Relaxed structures: Zr2Pd2Cu2GaAl

One point defect at a time was put into Zr2Pd2Cu2GaAl: Pd-on-Al antisite; Al-on-Ga antisite; Pd-on-Ga antisite. The perfect cell has 32 atoms. Its lattice was held, and the atoms relaxed.

A neutral Pd-on-Al antisite in Zr2Pd2Cu2GaAl (P-4m2), 32-atom cell, relaxed in r2SCAN:
32
Lattice="8.9085 0 0 0 -8.9085 0 -4.4542 -4.4542 -6.352" pbc="T T T"
Zr -4.424 -8.79 -6.351
Ga 2.197 -11.178 -6.34
Ga -2.237 -6.674 -6.328
Zr 4.456 -4.457 -6.303
Pd 4.488 -10.955 -4.917
Pd 0.026 -6.687 -4.783
Cu 2.202 -4.596 -4.78
Cu -2.161 -4.456 -4.827
Pd -0.056 -11.092 -4.664
Cu -2.167 -9.018 -4.689
Cu 2.201 -8.911 -4.74
Pd 4.371 -6.706 -4.707
Zr 2.321 -2.324 -3.255
Al 0.006 -8.887 -3.188
Al 4.455 -8.914 -3.17
Zr -2.241 -6.656 -3.23
Al 0 -4.459 -3.198
Pd 4.486 -4.343 -3.18
Zr 2.204 -6.69 -3.109
Zr 6.566 -2.34 -3.137
Pd 6.723 -8.921 -1.67
Cu 4.493 -6.675 -1.672
Cu 0.039 -2.137 -1.746
Pd 2.21 -9.013 -1.647
Pd 2.14 -4.443 -1.561
Cu -0.078 -6.656 -1.538
Pd 6.811 -4.537 -1.513
Cu 4.376 -2.14 -1.485
Zr 4.456 -4.472 -0.069
Zr 4.477 -8.839 -0.014
Ga 2.259 -6.705 -0.028
Ga 6.67 -2.23 -0.034

A neutral Pd-on-Al antisite in Zr2Pd2Cu2GaAl (P-4m2), 32-atom cell, relaxed in PBEsol:
32
Lattice="8.855 0 0 0 -8.855 0 -4.4275 -4.4275 -6.3156" pbc="T T T"
Ga 2.177 -11.113 -6.288
Ga -2.236 -6.632 -6.271
Zr 4.442 -4.43 -6.251
Pd 4.471 -10.883 -4.895
Pd 0.049 -6.628 -4.769
Cu 2.19 -4.597 -4.765
Cu -2.133 -4.412 -4.782
Cu -2.166 -8.993 -4.675
Cu 2.209 -8.828 -4.7
Pd 4.321 -6.672 -4.674
Pd -0.082 -11.037 -4.631
Zr 2.306 -2.316 -3.262
Al 0.009 -8.825 -3.175
Zr -2.221 -6.631 -3.24
Al 0.005 -4.434 -3.172
Pd 4.453 -4.31 -3.185
Al 4.431 -8.862 -3.149
Zr 2.186 -6.642 -3.059
Zr 6.514 -2.325 -3.096
Cu 4.493 -6.606 -1.675
Cu 0.052 -2.108 -1.741
Pd 2.198 -8.979 -1.64
Pd 6.696 -8.855 -1.646
Cu -0.107 -6.624 -1.515
Pd 6.748 -4.54 -1.524
Pd 2.154 -4.39 -1.539
Cu 4.312 -2.15 -1.468
Ga 6.636 -2.228 -0.054
Zr 4.45 -8.777 -0.027
Ga 2.248 -6.665 -0.041
Zr 4.44 -4.449 -0.047
Zr 0.024 -4.303 -0.016

A neutral Al-on-Ga antisite in Zr2Pd2Cu2GaAl (P-4m2), 32-atom cell, relaxed in r2SCAN:
{"group": "I-4m2", "cell": {"a": 8.908, "c": 12.704}, "sites": [["Al", "2a", 0, 0, 0], ["Al", "8h", 0.2498, 0.2502, 0.75], ["Cu", "8i", 0, 0.2466, 0.1246], ["Cu", "8i", 0, 0.2522, 0.6272], ["Ga", "2b", 0, 0, 0.5], ["Ga", "4f", 0, 0.5, 0.5004], ["Pd", "8i", 0, 0.2464, 0.8748], ["Pd", "8i", 0, 0.2517, 0.3722], ["Zr", "2c", 0, 0.5, 0.25], ["Zr", "2d", 0, 0.5, 0.75], ["Zr", "4e", 0, 0, 0.2518], ["Zr", "8g", 0.2482, 0.2482, 0.5]]}

A neutral Al-on-Ga antisite in Zr2Pd2Cu2GaAl (P-4m2), 32-atom cell, relaxed in PBEsol:
{"group": "I-4m2", "cell": {"a": 8.855, "c": 12.631}, "sites": [["Al", "2a", 0, 0, 0], ["Al", "8h", 0.2498, 0.2502, 0.75], ["Cu", "8i", 0, 0.2468, 0.1245], ["Cu", "8i", 0, 0.2522, 0.627], ["Ga", "2b", 0, 0, 0.5], ["Ga", "4f", 0, 0.5, 0.5003], ["Pd", "8i", 0, 0.2467, 0.8749], ["Pd", "8i", 0, 0.2516, 0.3725], ["Zr", "2c", 0, 0.5, 0.25], ["Zr", "2d", 0, 0.5, 0.75], ["Zr", "4e", 0, 0, 0.2518], ["Zr", "8g", 0.2482, 0.2482, 0.5]]}

A neutral Pd-on-Ga antisite in Zr2Pd2Cu2GaAl (P-4m2), 32-atom cell, relaxed in r2SCAN:
{"group": "I-4m2", "cell": {"a": 8.908, "c": 12.704}, "sites": [["Al", "8g", 0.2491, 0.2491, 0], ["Cu", "8i", 0, 0.2464, 0.8781], ["Cu", "8i", 0, 0.2543, 0.374], ["Ga", "2c", 0, 0.5, 0.25], ["Ga", "4e", 0, 0, 0.249], ["Pd", "2d", 0, 0.5, 0.75], ["Pd", "8i", 0, 0.2408, 0.6182], ["Pd", "8i", 0, 0.2525, 0.1244], ["Zr", "2a", 0, 0, 0], ["Zr", "2b", 0, 0, 0.5], ["Zr", "4f", 0, 0.5, 0.5044], ["Zr", "8h", 0.245, 0.255, 0.75]]}

A neutral Pd-on-Ga antisite in Zr2Pd2Cu2GaAl (P-4m2), 32-atom cell, relaxed in PBEsol:
{"group": "I-4m2", "cell": {"a": 8.855, "c": 12.631}, "sites": [["Al", "8g", 0.2492, 0.2492, 0], ["Cu", "8i", 0, 0.2467, 0.8777], ["Cu", "8i", 0, 0.2542, 0.3738], ["Ga", "2c", 0, 0.5, 0.25], ["Ga", "4e", 0, 0, 0.2491], ["Pd", "2d", 0, 0.5, 0.75], ["Pd", "8i", 0, 0.2412, 0.6186], ["Pd", "8i", 0, 0.2523, 0.1246], ["Zr", "2a", 0, 0, 0], ["Zr", "2b", 0, 0, 0.5], ["Zr", "4f", 0, 0.5, 0.5044], ["Zr", "8h", 0.245, 0.255, 0.75]]}
